Mg8S4Te3Se (P3m1)

Mg8S4Te3Se was built from Cd2SSe (P3m1; itself made from CdSe by substitution) by replacing 75% of the Se by Te in an ordered pattern, then replacing Cd by Mg.

Structure relaxed by PBE in the program VASP. Relaxed separately: the machine-learned potential PET-OMat-S.

Computing times, on virtual CPUs of a shared server
Method | k-points | One run
PBE (VASP) | 4×3×3 | 3.4 min on 1 CPU
PET-OMat-S | n/a | under 1 s on 1 CPU
One run is the wall time to compute the 16-atom cell from scratch, at fixed geometry with those k-points, plus any analysis of its bands, orbitals and charges, which differs between methods.

Spin-orbit coupling is left out of the properties listed below, though the crystal holds Te. The formation energy's elemental references include the S8 molecule.

The crystal is trigonal (P3m1). Its primitive cell in fractional coordinates:
a, b, c = 6.918, 8.553, 8.553 Å; α, β, γ = 60°, 90°, 90°
S 0.1178 0.997 0.997
S 0.1178 0.997 0.5059
S 0.1178 0.5059 0.997
S 0.1198 0.5 0.5
Se 0.6235 0.8333 0.8333
Te 0.6295 0.8371 0.3314
Te 0.6295 0.3314 0.8371
Te 0.6295 0.3314 0.3314
Mg 0.4737 0.9914 0.9914
Mg 0.4737 0.9914 0.5172
Mg 0.4737 0.5172 0.9914
Mg 0.4734 0.5 0.5
Mg 0.0041 0.8333 0.8333
Mg 0.0364 0.8338 0.3331
Mg 0.0364 0.3331 0.8338
Mg 0.0364 0.3331 0.3331

Property | Method and value
Band gap (eV) | PBE gives 1.69
Formation energy (eV/atom) | PBE gives −1.147, PET-OMat-S gives −1.151
Volume per atom (Å³) | PBE gives 27.40, PET-OMat-S gives 27.44
Bulk modulus (GPa) | PET-OMat-S gives 43
Harmonic-mean electron mass (m_e) | PBE gives 0.237

In PBE the gap is direct; the valence edge is mainly Te p.

At 0 K, PET-OMat-S finds no imaginary vibration in a supercell of 32 atoms.